Relaxed structures: BaSi2

One point defect at a time was put into BaSi2: Ba vacancy; H interstitial; Au interstitial. The perfect cell has 27 atoms. Its lattice was held, and the atoms relaxed.

BaSi2 (P-3m1), relaxed in r2SCAN+SOC:
{"group": "P-3m1", "cell": {"a": 4.057, "c": 5.375}, "sites": [["Ba", "1a", 0, 0, 0], ["Si", "2d", "1/3", "2/3", 0.5645]]}

A neutral Ba vacancy in BaSi2 (P-3m1), 27-atom cell, relaxed in r2SCAN:
{"group": "R-3m", "cell": {"a": 12.171, "c": 16.135}, "sites": [["Ba", "6c", 0, 0, 0.3392], ["Ba", "18f", 0, 0.323, 0], ["Si", "18h", 0.1096, 0.5548, 0.1866], ["Si", "18h", 0.1101, 0.2202, 0.8495], ["Si", "18h", 0.1104, 0.5552, 0.8577]]}

A neutral Ba vacancy in BaSi2 (P-3m1), 27-atom cell, relaxed in PBEsol:
{"group": "R-3m", "cell": {"a": 12.105, "c": 15.591}, "sites": [["Ba", "6c", 0, 0, 0.3387], ["Ba", "18f", 0, 0.3253, 0], ["Si", "18h", 0.1098, 0.5549, 0.1859], ["Si", "18h", 0.1104, 0.2207, 0.8492], ["Si", "18h", 0.1105, 0.5552, 0.8565]]}

A neutral Ba vacancy in BaSi2 (P-3m1), 27-atom cell, relaxed in r2SCAN+SOC:
{"group": "R-3m", "cell": {"a": 12.172, "c": 16.126}, "sites": [["Ba", "6c", 0, 0, 0.339], ["Ba", "18f", 0, 0.3231, 0], ["Si", "18h", 0.1097, 0.5548, 0.1867], ["Si", "18h", 0.1101, 0.2202, 0.8496], ["Si", "18h", 0.1104, 0.5552, 0.8576]]}

A neutral H interstitial in BaSi2 (P-3m1), 27-atom cell, relaxed in r2SCAN:
{"group": "R3m", "cell": {"a": 12.171, "c": 16.135}, "sites": [["Ba", "9b", 0.1077, 0.5538, 0.8776], ["Ba", "9b", 0.1092, 0.5546, 0.2129], ["Ba", "9b", 0.1108, 0.5554, 0.5458], ["H", "3a", 0, 0, 0.2683], ["Si", "3a", 0, 0, 0.0243], ["Si", "3a", 0, 0, 0.3674], ["Si", "3a", 0, 0, 0.6897], ["Si", "9b", 0.221, 0.1105, 0.7342], ["Si", "9b", 0.2214, 0.4427, 0.0638], ["Si", "9b", 0.2221, 0.111, 0.0679], ["Si", "18c", 0.0006, 0.3351, 0.3573]]}

A neutral H interstitial in BaSi2 (P-3m1), 27-atom cell, relaxed in PBEsol:
{"group": "R3m", "cell": {"a": 12.105, "c": 15.591}, "sites": [["Ba", "9b", 0.108, 0.554, 0.8785], ["Ba", "9b", 0.1097, 0.5548, 0.2117], ["Ba", "9b", 0.1104, 0.5552, 0.546], ["H", "3a", 0, 0, 0.266], ["Si", "3a", 0, 0, 0.0263], ["Si", "3a", 0, 0, 0.3694], ["Si", "3a", 0, 0, 0.6906], ["Si", "9b", 0.2208, 0.1104, 0.7322], ["Si", "9b", 0.2209, 0.4417, 0.0626], ["Si", "9b", 0.222, 0.111, 0.0666], ["Si", "18c", 0.0006, 0.3353, 0.3592]]}

A neutral H interstitial in BaSi2 (P-3m1), 27-atom cell, relaxed in r2SCAN+SOC:
{"group": "R3m", "cell": {"a": 12.172, "c": 16.126}, "sites": [["Ba", "9b", 0.1077, 0.5538, 0.5561], ["Ba", "9b", 0.1092, 0.5546, 0.8916], ["Ba", "9b", 0.1108, 0.5554, 0.2243], ["H", "3a", 0, 0, 0.9468], ["Si", "3a", 0, 0, 0.0458], ["Si", "3a", 0, 0, 0.3685], ["Si", "3a", 0, 0, 0.7026], ["Si", "9b", 0.2212, 0.1106, 0.4127], ["Si", "9b", 0.2214, 0.4428, 0.7425], ["Si", "9b", 0.222, 0.111, 0.7464], ["Si", "18c", 0.0006, 0.335, 0.0359]]}

A neutral Au interstitial in BaSi2 (P-3m1), 27-atom cell, relaxed in r2SCAN:
{"group": "R3m", "cell": {"a": 12.171, "c": 16.135}, "sites": [["Au", "3a", 0, 0, 0.1611], ["Ba", "9b", 0.1991, 0.3983, 0.7732], ["Ba", "9b", 0.2178, 0.4355, 0.1104], ["Ba", "9b", 0.2206, 0.4412, 0.4411], ["Si", "3a", 0, 0, 0.3183], ["Si", "3a", 0, 0, 0.633], ["Si", "3a", 0, 0, 0.9944], ["Si", "9b", 0.1049, 0.2098, 0.9296], ["Si", "9b", 0.1068, 0.2137, 0.2578], ["Si", "9b", 0.1096, 0.2192, 0.5856], ["Si", "18c", 0.0003, 0.3315, 0.2907]]}

A neutral Au interstitial in BaSi2 (P-3m1), 27-atom cell, relaxed in PBEsol:
{"group": "R3m", "cell": {"a": 12.105, "c": 15.591}, "sites": [["Au", "3a", 0, 0, 0.1648], ["Ba", "9b", 0.1991, 0.3983, 0.7732], ["Ba", "9b", 0.2156, 0.4312, 0.1112], ["Ba", "9b", 0.2203, 0.4405, 0.4389], ["Si", "3a", 0, 0, 0.3255], ["Si", "3a", 0, 0, 0.6319], ["Si", "3a", 0, 0, 0.998], ["Si", "9b", 0.1036, 0.2071, 0.93], ["Si", "9b", 0.1063, 0.2125, 0.2623], ["Si", "9b", 0.1094, 0.2189, 0.5855], ["Si", "18c", 0.0018, 0.3345, 0.9535]]}

A neutral Au interstitial in BaSi2 (P-3m1), 27-atom cell, relaxed in r2SCAN+SOC:
{"group": "R3m", "cell": {"a": 12.172, "c": 16.126}, "sites": [["Au", "3a", 0, 0, 0.8288], ["Ba", "9b", 0.1992, 0.3983, 0.4398], ["Ba", "9b", 0.2177, 0.4354, 0.7771], ["Ba", "9b", 0.2206, 0.4412, 0.1076], ["Si", "3a", 0, 0, 0.2995], ["Si", "3a", 0, 0, 0.6618], ["Si", "3a", 0, 0, 0.9853], ["Si", "9b", 0.1048, 0.2095, 0.5964], ["Si", "9b", 0.1067, 0.2133, 0.9244], ["Si", "9b", 0.1096, 0.2193, 0.2521], ["Si", "18c", 0.0002, 0.3314, 0.9572]]}
